Relaxed structures: AuAg2PdIn

Biaxial strain was applied to AuAg2PdIn in the (0001) plane. Positive strain is tensile. The atoms and the rest of the lattice relaxed, so that the only stress is the imposed one.

AuAg2PdIn (R3m), -1.2% biaxial strain in the (0001) plane, relaxed in r2SCAN (VASP):
{"group": "R3m", "cell": {"a": 2.992, "c": 34.328}, "sites": [["Ag", "3a", 0, 0, 0.1985], ["Ag", "3a", 0, 0, 0.7984], ["Au", "3a", 0, 0, 0.5998], ["In", "3a", 0, 0, 0.0036], ["Pd", "3a", 0, 0, 0.3996]]}

AuAg2PdIn (R3m), -1.2% biaxial strain in the (0001) plane, relaxed in PBEsol (VASP):
{"group": "R3m", "cell": {"a": 2.941, "c": 34.211}, "sites": [["Ag", "3a", 0, 0, 0.2014], ["Ag", "3a", 0, 0, 0.8016], ["Au", "3a", 0, 0, 0.4006], ["In", "3a", 0, 0, 0.9964], ["Pd", "3a", 0, 0, 0.6]]}

AuAg2PdIn (R3m), -2.4% biaxial strain in the (0001) plane, relaxed in r2SCAN (VASP):
{"group": "R3m", "cell": {"a": 2.955, "c": 34.776}, "sites": [["Ag", "3a", 0, 0, 0.2016], ["Ag", "3a", 0, 0, 0.8016], ["Au", "3a", 0, 0, 0.4004], ["In", "3a", 0, 0, 0.9962], ["Pd", "3a", 0, 0, 0.6002]]}

AuAg2PdIn (R3m), -2.4% biaxial strain in the (0001) plane, relaxed in PBEsol (VASP):
{"group": "R3m", "cell": {"a": 2.905, "c": 34.644}, "sites": [["Ag", "3a", 0, 0, 0.1982], ["Ag", "3a", 0, 0, 0.7986], ["Au", "3a", 0, 0, 0.5992], ["In", "3a", 0, 0, 0.0038], ["Pd", "3a", 0, 0, 0.4002]]}

AuAg2PdIn (R3m), -3.6% biaxial strain in the (0001) plane, relaxed in r2SCAN (VASP):
{"group": "R3m", "cell": {"a": 2.919, "c": 35.214}, "sites": [["Ag", "3a", 0, 0, 0.2016], ["Ag", "3a", 0, 0, 0.8018], ["Au", "3a", 0, 0, 0.4006], ["In", "3a", 0, 0, 0.996], ["Pd", "3a", 0, 0, 0.6]]}

AuAg2PdIn (R3m), -3.6% biaxial strain in the (0001) plane, relaxed in PBEsol (VASP):
{"group": "R3m", "cell": {"a": 2.87, "c": 35.088}, "sites": [["Ag", "3a", 0, 0, 0.2014], ["Ag", "3a", 0, 0, 0.802], ["Au", "3a", 0, 0, 0.401], ["In", "3a", 0, 0, 0.9961], ["Pd", "3a", 0, 0, 0.5996]]}

AuAg2PdIn (R3m), -3.6% biaxial strain in the (0001) plane, other dimensions held, relaxed in r2SCAN (VASP):
{"group": "R3m", "cell": {"a": 2.919, "c": 33.856}, "sites": [["Ag", "3a", 0, 0, 0.2013], ["Ag", "3a", 0, 0, 0.8016], ["Au", "3a", 0, 0, 0.4003], ["In", "3a", 0, 0, 0.9966], ["Pd", "3a", 0, 0, 0.6001]]}

AuAg2PdIn (R3m), -3.6% biaxial strain in the (0001) plane, other dimensions held, relaxed in PBEsol (VASP):
{"group": "R3m", "cell": {"a": 2.87, "c": 33.785}, "sites": [["Ag", "3a", 0, 0, 0.2012], ["Ag", "3a", 0, 0, 0.8018], ["Au", "3a", 0, 0, 0.4006], ["In", "3a", 0, 0, 0.9967], ["Pd", "3a", 0, 0, 0.5997]]}
